Trigonal Sc2MgS2Te2 from first principles

This crystal was modelled from Sc2ZnS2Te2 (R3m; itself made from ZnIn2S4 by substitution) by replacing Zn by Mg.

Structure relaxed by PBE+D3(BJ) in the program VASP.

Computing times, on virtual CPUs of a shared server
Method | k-points | One run
PBE+D3(BJ) (VASP) | 7×7×7 | 3.9 min on 1 CPU
One run is the wall time to compute the 7-atom cell from scratch, at fixed geometry with those k-points, plus any analysis of its bands, orbitals and charges, which differs between methods.

A machine-learned potential finds that this structure, once disturbed, distorts and gains at least 110 meV per atom. Spin-orbit coupling is left out of the properties listed below, though the crystal holds Te. The formation energy's elemental references include the S8 molecule.

Property | PBE+D3(BJ)
Band gap (eV) | 0.66
Formation energy (eV/atom) | −1.248
Volume per atom (Å³) | 26.88
Harmonic-mean hole mass (m_e) | 0.43

In PBE+D3(BJ) the gap is indirect; the valence edge is mainly Te p; the conduction edge is mainly Sc d.

data_Sc2MgS2Te2
_symmetry_space_group_name_H-M 'R3m'
_symmetry_Int_Tables_number 160
_cell_length_a 4.089
_cell_length_b 4.089
_cell_length_c 38.991
_cell_angle_alpha 90
_cell_angle_beta 90
_cell_angle_gamma 120
loop_
_atom_site_label
_atom_site_fract_x
_atom_site_fract_y
_atom_site_fract_z
S1 0 0 0.0512
S2 0 0 0.4606
Sc1 0 0 0.1513
Sc2 0 0 0.9355
Mg1 0 0 0.3952
Te1 0 0 0.3061
Te2 0 0 0.8655

Mg has 4 S at 2.40 to 2.55 Å.